Relaxed structures: YScInN3

Films of YScInN3 with (110) faces were cut to different thicknesses. Each has the bulk's composition, and bare surfaces. The in-plane lattice was held at the bulk's, and all atoms relaxed.

YScInN3 (I4mm), relaxed in r2SCAN (VASP):
{"group": "I4mm", "cell": {"a": 3.333, "c": 14.064}, "sites": [["In", "2a", 0, 0, 0.3287], ["N", "2a", 0, 0, 0.168], ["N", "2a", 0, 0, 0.5075], ["N", "2a", 0, 0, 0.8285], ["Sc", "2a", 0, 0, 0.6683], ["Y", "2a", 0, 0, 0.999]]}

The (110) surface of YScInN3 (I4mm), 4.7 Å film, relaxed in r2SCAN (VASP):
12
Lattice="4.714 0 0 -2.357 7.0331 0 0 0 15.3395" pbc="T T F"
Y 0 7.004 6.441
N 0 4.614 6.475
N 0 0.078 6.575
Sc 0 2.381 6.629
N 2.357 2.363 6.613
In 2.357 4.66 6.564
N 0 2.363 8.726
Sc 2.357 2.381 8.711
N 2.357 0.078 8.765
In 0 4.66 8.776
N 2.357 4.614 8.864
Y 2.357 7.004 8.899

The (110) surface of YScInN3 (I4mm), 7.0 Å film, relaxed in r2SCAN (VASP):
18
Lattice="4.714 0 0 -2.357 7.0331 0 0 0 17.679" pbc="T T F"
Y 2.357 0.006 6.416
N 0 0.138 6.487
N 0 4.622 6.532
In 2.357 4.611 6.547
N 2.357 2.362 6.619
Sc 0 2.37 6.668
N 2.357 0.07 8.84
N 0 2.336 8.84
Sc 2.357 2.345 8.84
N 2.357 4.618 8.84
In 0 4.681 8.84
Y 2.357 6.963 8.84
Sc 0 2.37 11.011
N 2.357 2.362 11.06
N 0 4.622 11.147
In 2.357 4.611 11.132
N 0 0.138 11.192
Y 2.357 0.006 11.263

The (110) surface of YScInN3 (I4mm), 9.4 Å film, relaxed in r2SCAN (VASP):
24
Lattice="4.714 0 0 -2.357 7.0331 0 0 0 20.0186" pbc="T T F"
Y 2.357 0.011 6.399
N 0 0.123 6.48
N 0 4.62 6.521
N 2.357 2.375 6.639
In 2.357 4.622 6.551
Sc 0 2.381 6.671
N 2.357 0.082 8.774
N 0 2.339 8.834
Sc 2.357 2.353 8.848
In 0 4.652 8.827
Y 2.357 6.987 8.821
N 2.357 4.619 8.879
N 0 4.619 11.14
N 0 0.082 11.245
N 2.357 2.339 11.184
Sc 0 2.353 11.171
In 2.357 4.652 11.192
Y 0 6.987 11.197
Sc 2.357 2.381 13.348
N 0 2.375 13.38
N 2.357 0.123 13.539
In 0 4.622 13.468
N 2.357 4.62 13.498
Y 0 0.011 13.62
